Computed properties of ZrSnGe2O8 (Imm2)

ZrSnGe2O8 was derived from HfSnGe2O8 (Imm2; itself made from SnO2 by substitution) by replacing Hf by Zr.

We optimised the atoms and lattice with plane-wave r2SCAN in our DFT code, keeping the symmetry. We then ran the hybrid HSE06 (our DFT code) on the result.

Computing times, on virtual CPUs of a shared AMD EPYC server
Method | k-points | One run
r2SCAN (our DFT code) | 6×6×6 | 83 s on 1 CPU
mBJ (VASP) | 6×6×6 | not given
TASK (VASP) | 6×6×6 | not given
HSE06 (our DFT code) | 3×3×3 | 48 s on 1 CPU
HSEsol (VASP) | 3×3×3 | not given
HSE06+BSE (VASP) | 6×6×6 | not given
One run is the wall time to compute the 12-atom cell from scratch, at fixed geometry with those k-points, plus any analysis of its bands, orbitals and charges, which differs between methods. The time of a method with +BSE in its name includes its semilocal bands and screening, but not the run whose gap it borrows.

For the thermal conductivity, force constants were fitted to randomly displaced supercells, with k-meshes of their own, for the phonons' Boltzmann equation with three-phonon, four-phonon and isotope scattering. The crystal is perfect, ordered and at its 0 K volume, and conduction and scattering by electrons are left out. With r2SCAN or PBEsol, half of about 90 measured crystals came within a fifth and nine in ten within a factor of 2, not counting the softest and most anharmonic, for which no value is given. Heat that tunnels between modes is added, by Wigner's formula. Where vibrations are sensitive to thermal motion, as here, PBEsol has typically come out a sixth too low. A random alloy can conduct several times less than an ordered one, and tens of times less if its masses differ widely. A learned potential lacks long-range dipole forces, and is typically 10 to 25% from DFT.

Band gap (eV): r2SCAN gives 2.36, HSE06 gives 3.47
Formation energy (eV/atom): r2SCAN gives −2.213
Volume per atom (Å³): r2SCAN gives 10.93
Mean lattice thermal conductivity at 300 K (W/(m K)): r2SCAN gives 6.6

In r2SCAN the gap is direct; the valence edge is mainly O p; the conduction edge is mainly Ge s and O s. The machine-learned potential PET-MAD-S 1.6 disagrees on the mean lattice thermal conductivity at 300 K, giving 8.7 W/(m K). Local-orbital PBEsol in the program SIESTA disagrees on the band gap, giving 1.47 eV. Excitons were added by the Bethe-Salpeter equation (HSE06+BSE, in VASP), on r2SCAN bands moved rigidly to the gap of HSE06. The equation's k-mesh and limited bands can put its refractive index 5% off, or 10% near the absorption edge. HSE06's gap is often 1 to 3 eV too narrow in a wide-gap crystal, and about 1 eV in a thin film, which puts the excitons too low by as much, and an index up to 15% too high. In HSE06+BSE, the mean refractive index at 589 nm is 2.08.

At 0 K, r2SCAN finds no imaginary vibration at the zone centre, though PBEsol in our DFT code finds a vibration that is very soft or unstable.

The crystal is orthorhombic (Imm2). Its primitive cell in fractional coordinates:
a, b, c = 5.55, 5.55, 5.55 Å; α, β, γ = 108.29°, 107.29°, 112.89°
O 0.4266 0.2341 0.1925
O 0.0416 0.2341 0.8075
O 0.9776 0.2818 0.3042
O 0.9776 0.6734 0.6958
O 0.9605 0.7707 0.1898
O 0.5809 0.7707 0.8102
O 0.5212 0.8307 0.3095
O 0.5212 0.2117 0.6905
Ge 0.7466 0.2466 0.5
Ge 0.9958 0.9958 0
Sn 0.5033 0.5033 0
Zr 0.247 0.747 0.5